Zr2CoSi2 (Immm)

Zr2CoSi2 was built from Zr2PdSi2 (Immm) by replacing Pd by Co.

VASP relaxed the cell in r2SCAN, with PBE PAW potentials (Si, Co, Zr_sv), a 450 eV cutoff, Gaussian smearing of 0.1 eV. That geometry also served for RPA@r2SCAN (VASP). A copy was also relaxed with PBEsol (Quantum ESPRESSO) and the machine-learned potential PET-OMat-S.

Computing times, on virtual CPUs of a shared Intel Xeon server
Method | k-points | One run
r2SCAN (VASP) | 11×11×11 | not given
r2SCAN (GPAW) | 11×11×11 | 6 min on 8 CPUs
PBEsol (Quantum ESPRESSO) | 11×11×11 | not given
MS1 (VASP) | 11×11×11 | not given
RPA@r2SCAN (VASP) | n/a | not given
PET-OMat-S | n/a | under 1 s on 1 CPU
PBEsol+DMFT (w2dynamics) | 10×10×10 | not given
One run is the wall time to compute the 5-atom cell from scratch, at fixed geometry with those k-points, plus any analysis of its bands, orbitals and charges, which differs between methods. The RPA's time for a cell covers about twenty starts of its program, on the primitive cell and several k-meshes, which count as one run. DMFT's k-points and times are for primitive cells, which can have fewer atoms, and one run covers its bands and all the iterations of its loop.

The properties listed below are for a state with no moment on Co. The RPA's numerical error is about 5 meV per atom in a crystal with a clear gap and 15 in one without, or at times three times that, so it doesn't resolve smaller differences. Its formation energies count from magnetic elements whose own energies can be 0.1 to 0.2 eV per atom off. The density of states is a broadened average over interpolated bands, and can be 20% or more from the value at the Fermi level itself.

Orthorhombic, Immm (No. 71), with a = 3.671 Å, b = 5.187 Å, c = 8.300 Å
Si 4g (0, 0.259, 0)
Zr 4i (0, 0, 0.294)
Co 2b (1/2, 0, 0)

Property | Method and value
Formation energy (eV/atom) | r2SCAN gives −0.872, PBEsol gives −0.949, RPA@r2SCAN gives −0.838, PET-OMat-S gives −0.876
Volume per atom (Å³) | r2SCAN gives 15.80, PBEsol gives 15.50, PET-OMat-S gives 15.98
Bulk modulus (GPa) | PET-OMat-S gives 149
Density of states at E_F (states/eV per atom) | r2SCAN gives 0.55, PBEsol gives 0.60

It has no band gap in r2SCAN, and the states at the Fermi level are mainly Co d and Zr d. Dynamical mean-field theory (PBEsol+DMFT in w2dynamics; U = 7.3 eV and J = 0.88 eV on Co d) describes the paramagnet at 600 K. Such results depend on U and J. The paramagnet is a Fermi liquid. It has a mass enhancement of 1.2 and no large unscreened d moment.

At 0 K, PET-OMat-S finds no imaginary vibration in a supercell of 40 atoms.